Relaxed structures: NaRhO2

The amount of Mg in strained NaRhO2 was varied, by putting it in place of one Na atom in cells of 28 and 16 atoms. In each cell the atoms and the lattice normal to the strained plane relaxed.

NaRhO2 (R-3m), under -3% of biaxial strain in the (0001) plane, relaxed in PBEsol (GPAW):
{"group": "R-3m", "cell": {"a": 3.028, "c": 15.781}, "sites": [["Na", "3a", 0, 0, 0], ["O", "6c", 0, 0, 0.2347], ["Rh", "3b", 0, 0, 0.5]]}

NaRhO2 (R-3m), under -3% of biaxial strain in the (0001) plane, relaxed in PW91 (SIESTA):
{"group": "R-3m", "cell": {"a": 3.028, "c": 16.127}, "sites": [["Na", "3a", 0, 0, 0], ["O", "6c", 0, 0, 0.2351], ["Rh", "3b", 0, 0, 0.5]]}

Mg substituting for Na in NaRhO2 (R-3m), under -3% of biaxial strain in the (0001) plane, 14.3% Mg, relaxed in PBEsol (GPAW):
{"group": "R-3", "cell": {"a": 8.012, "c": 15.539}, "sites": [["Mg", "3a", 0, 0, 0], ["Na", "18f", 0.0457, 0.2332, 0.6674], ["O", "6c", 0, 0, 0.2334], ["O", "18f", 0.0413, 0.2242, 0.9091], ["O", "18f", 0.0517, 0.2397, 0.4316], ["Rh", "3b", 0, 0, 0.5], ["Rh", "18f", 0.0443, 0.2387, 0.1663]]}

Mg substituting for Na in NaRhO2 (R-3m), under -3% of biaxial strain in the (0001) plane, 14.3% Mg, relaxed in PW91 (SIESTA):
{"group": "R-3", "cell": {"a": 8.012, "c": 15.883}, "sites": [["Mg", "3a", 0, 0, 0], ["Na", "18f", 0.0451, 0.2333, 0.6673], ["O", "6c", 0, 0, 0.2337], ["O", "18f", 0.0421, 0.2251, 0.9096], ["O", "18f", 0.0515, 0.2397, 0.4313], ["Rh", "3b", 0, 0, 0.5], ["Rh", "18f", 0.0447, 0.2386, 0.1662]]}

Mg substituting for Na in NaRhO2 (R-3m), under -3% of biaxial strain in the (0001) plane, 25% Mg, spin-polarized, relaxed in PBEsol (GPAW):
16
Lattice="-6.0564 0 -0.0942 -3.0282 5.245 -0.0942 2.9472 -1.7016 -5.0802" pbc="T T T"
Na -1.607 0.924 -5.162
Na -3.121 3.547 -5.209
Mg -0.093 3.547 -5.162
Na 1.422 0.924 -5.115
O -4.856 2.8 -3.953
O -3.07 -0.022 -3.714
O -1.518 2.665 -3.714
O -0.043 0.022 -3.608
Rh -4.594 4.398 -2.669
Rh -3.08 1.775 -2.622
Rh -0.052 1.775 -2.575
Rh -1.566 4.398 -2.622
O -6.117 3.528 -1.635
O -4.642 0.885 -1.53
O -3.091 3.573 -1.53
O -1.305 0.75 -1.29

Mg substituting for Na in NaRhO2 (R-3m), under -3% of biaxial strain in the (0001) plane, 25% Mg, spin-polarized, relaxed in PW91 (SIESTA):
16
Lattice="-6.0564 0 -0.095 -3.0282 5.245 -0.095 2.9482 -1.7021 -5.1853" pbc="T T T"
Na -1.606 0.924 -5.268
Na -3.12 3.546 -5.315
Mg -0.092 3.546 -5.268
Na 1.422 0.924 -5.22
O -4.844 2.793 -4.031
O -3.07 -0.025 -3.798
O -1.516 2.666 -3.798
O -0.043 0.022 -3.689
Rh -3.08 1.775 -2.675
Rh -4.594 4.397 -2.722
Rh -1.566 4.397 -2.675
Rh -0.052 1.775 -2.627
O -6.117 3.528 -1.661
O -4.643 0.884 -1.552
O -3.09 3.574 -1.552
O -1.316 0.757 -1.319
